Relaxed structures: Ni4GeSi3

A uniaxial stress strained Ni4GeSi3 along [010]. Positive strain is tensile. Indices refer to the conventional cell of the ordered crystal (Pm). The atoms and the rest of the lattice relaxed, so that the only stress is the imposed one.

Ni4GeSi3 (Pm), -1% uniaxial strain along [010], relaxed in PBEsol:
{"group": "Pm", "cell": {"a": 5.16, "b": 3.36, "c": 5.59, "beta": 90.07}, "sites": [["Ge", "1a", 0.1819, 0, 0.588], ["Ni", "1a", 0.0067, 0, 0.185], ["Ni", "1a", 0.5122, 0, 0.3063], ["Ni", "1b", 0.5003, 0.5, 0.6912], ["Ni", "1b", 0.9848, 0.5, 0.8192], ["Si", "1a", 0.68, 0, 0.9165], ["Si", "1b", 0.3184, 0.5, 0.0838], ["Si", "1b", 0.8158, 0.5, 0.4102]]}

Ni4GeSi3 (Pm), +1% uniaxial strain along [010], relaxed in PBEsol:
{"group": "Pm", "cell": {"a": 5.114, "b": 3.428, "c": 5.545, "beta": 90.07}, "sites": [["Ge", "1a", 0.1811, 0, 0.5919], ["Ni", "1a", 0.0075, 0, 0.185], ["Ni", "1a", 0.5128, 0, 0.3062], ["Ni", "1b", 0.4991, 0.5, 0.6912], ["Ni", "1b", 0.9846, 0.5, 0.8192], ["Si", "1a", 0.6796, 0, 0.9125], ["Si", "1b", 0.3192, 0.5, 0.0879], ["Si", "1b", 0.8161, 0.5, 0.4061]]}

Ni4GeSi3 (Pm), +2% uniaxial strain along [010], relaxed in PBEsol:
{"group": "Pm", "cell": {"a": 5.099, "b": 3.462, "c": 5.517, "beta": 90.08}, "sites": [["Ge", "1a", 0.1807, 0, 0.5941], ["Ni", "1a", 0.0079, 0, 0.1849], ["Ni", "1a", 0.5131, 0, 0.3064], ["Ni", "1b", 0.4986, 0.5, 0.6909], ["Ni", "1b", 0.9844, 0.5, 0.8194], ["Si", "1a", 0.6793, 0, 0.9105], ["Si", "1b", 0.3197, 0.5, 0.09], ["Si", "1b", 0.8163, 0.5, 0.4039]]}

Ni4GeSi3 (Pm), +2% uniaxial strain along [010], other dimensions held, relaxed in PBEsol:
{"group": "Pm", "cell": {"a": 5.135, "b": 3.462, "c": 5.568, "beta": 90.07}, "sites": [["Ge", "1a", 0.1819, 0, 0.5925], ["Ni", "1a", 0.0069, 0, 0.1857], ["Ni", "1a", 0.5123, 0, 0.3052], ["Ni", "1b", 0.4997, 0.5, 0.6921], ["Ni", "1b", 0.9852, 0.5, 0.8186], ["Si", "1a", 0.6805, 0, 0.9119], ["Si", "1b", 0.3184, 0.5, 0.0884], ["Si", "1b", 0.8151, 0.5, 0.4055]]}
